Relaxed structures: Al5PAs4

Biaxial strain was applied to Al5PAs4 in the (001) plane. Positive strain is tensile. The atoms and the rest of the lattice relaxed, so that the only stress is the imposed one.

Al5PAs4 (I-4), relaxed in PBE (CP2K):
{"group": "I-4", "cell": {"a": 9.005, "c": 5.696}, "sites": [["Al", "2a", 0, 0, 0], ["Al", "8g", 0.0975, 0.3046, 0.5078], ["As", "8g", 0.1003, 0.7981, 0.2501], ["P", "2d", 0, 0.5, 0.75]]}

Al5PAs4 (I-4), -1.5% biaxial strain in the (001) plane, relaxed in PBEsol (VASP):
{"group": "I-4", "cell": {"a": 8.78, "c": 5.723}, "sites": [["Al", "2a", 0, 0, 0], ["Al", "8g", 0.0976, 0.3044, 0.5075], ["As", "8g", 0.1002, 0.798, 0.2501], ["P", "2d", 0, 0.5, 0.75]]}

Al5PAs4 (I-4), -1.5% biaxial strain in the (001) plane, relaxed in PBE (CP2K):
{"group": "I-4", "cell": {"a": 8.87, "c": 5.774}, "sites": [["Al", "2a", 0, 0, 0], ["Al", "8g", 0.0975, 0.3046, 0.5078], ["As", "8g", 0.1002, 0.798, 0.2501], ["P", "2d", 0, 0.5, 0.75]]}

Al5PAs4 (I-4), -3% biaxial strain in the (001) plane, relaxed in PBEsol (VASP):
{"group": "I-4", "cell": {"a": 8.646, "c": 5.804}, "sites": [["Al", "2a", 0, 0, 0], ["Al", "8g", 0.0975, 0.3043, 0.5075], ["As", "8g", 0.1002, 0.7979, 0.2501], ["P", "2d", 0, 0.5, 0.75]]}

Al5PAs4 (I-4), -3% biaxial strain in the (001) plane, relaxed in PBE (CP2K):
{"group": "I-4", "cell": {"a": 8.735, "c": 5.849}, "sites": [["Al", "2a", 0, 0, 0], ["Al", "8g", 0.0974, 0.3046, 0.5078], ["As", "8g", 0.1002, 0.7979, 0.25], ["P", "2d", 0, 0.5, 0.75]]}

Al5PAs4 (I-4), -4.5% biaxial strain in the (001) plane, relaxed in PBEsol (VASP):
{"group": "I-4", "cell": {"a": 8.512, "c": 5.884}, "sites": [["Al", "2a", 0, 0, 0], ["Al", "8g", 0.0974, 0.3043, 0.5075], ["As", "8g", 0.1002, 0.7978, 0.25], ["P", "2d", 0, 0.5, 0.75]]}

Al5PAs4 (I-4), -4.5% biaxial strain in the (001) plane, relaxed in PBE (CP2K):
{"group": "I-4", "cell": {"a": 8.6, "c": 5.923}, "sites": [["Al", "2a", 0, 0, 0], ["Al", "8g", 0.0974, 0.3045, 0.5079], ["As", "8g", 0.1002, 0.7978, 0.25], ["P", "2d", 0, 0.5, 0.75]]}

Al5PAs4 (I-4), -4.5% biaxial strain in the (001) plane, other dimensions held, relaxed in PBEsol (VASP):
{"group": "I-4", "cell": {"a": 8.512, "c": 5.638}, "sites": [["Al", "2a", 0, 0, 0], ["Al", "8g", 0.0976, 0.3043, 0.5078], ["As", "8g", 0.1, 0.7978, 0.2502], ["P", "2d", 0, 0.5, 0.75]]}

Al5PAs4 (I-4), -4.5% biaxial strain in the (001) plane, other dimensions held, relaxed in PBE (CP2K):
{"group": "I-4", "cell": {"a": 8.6, "c": 5.696}, "sites": [["Al", "2a", 0, 0, 0], ["Al", "8g", 0.0975, 0.3045, 0.508], ["As", "8g", 0.1001, 0.7978, 0.2502], ["P", "2d", 0, 0.5, 0.75]]}
